Relaxed structures: MgC2

In MgC2, every Mg atom was replaced by Be, Ca or Sr. Each began in the structure of MgC2, and the atoms and the lattice relaxed within its symmetry.

MgC2 (P42/mnm), relaxed in BEEF-vdW (VASP):
{"group": "P4_2/mnm", "cell": {"a": 3.95, "c": 5.001}, "sites": [["C", "4f", 0.1122, 0.8878, 0.5], ["Mg", "2a", 0, 0, 0]]}

MgC2 (P42/mnm), relaxed in vdW-DF-cx (SIESTA):
{"group": "P4_2/mnm", "cell": {"a": 3.967, "c": 4.898}, "sites": [["C", "4f", 0.1141, 0.8859, 0.5], ["Mg", "2a", 0, 0, 0]]}

BeC2 (P42/mnm), unstable to distortion according to a learned potential, relaxed in BEEF-vdW (VASP):
{"group": "P4_2/mnm", "cell": {"a": 3.354, "c": 5.403}, "sites": [["Be", "2a", 0, 0, 0], ["C", "4f", 0.1321, 0.8679, 0.5]]}

CaC2 (P42/mnm), unstable to distortion according to a learned potential, relaxed in rVV10 (our DFT code):
{"group": "P4_2/mnm", "cell": {"a": 4.4, "c": 5.338}, "sites": [["C", "4f", 0.1009, 0.8991, 0.5], ["Ca", "2a", 0, 0, 0]]}

CaC2 (P42/mnm), unstable to distortion according to a learned potential, relaxed in BEEF-vdW (VASP):
{"group": "P4_2/mnm", "cell": {"a": 4.426, "c": 5.404}, "sites": [["C", "4f", 0.1004, 0.8996, 0.5], ["Ca", "2a", 0, 0, 0]]}

SrC2 (P42/mnm), unstable to distortion according to a learned potential, relaxed in rVV10 (our DFT code):
{"group": "P4_2/mnm", "cell": {"a": 4.659, "c": 5.673}, "sites": [["C", "4f", 0.0954, 0.9046, 0.5], ["Sr", "2a", 0, 0, 0]]}

SrC2 (P42/mnm), unstable to distortion according to a learned potential, relaxed in BEEF-vdW (VASP):
{"group": "P4_2/mnm", "cell": {"a": 4.696, "c": 5.733}, "sites": [["C", "4f", 0.0947, 0.9053, 0.5], ["Sr", "2a", 0, 0, 0]]}

SrC2 (P42/mnm), unstable to distortion according to a learned potential, relaxed in vdW-DF-cx (SIESTA):
{"group": "P4_2/mnm", "cell": {"a": 4.661, "c": 5.611}, "sites": [["C", "4f", 0.0978, 0.9022, 0.5], ["Sr", "2a", 0, 0, 0]]}
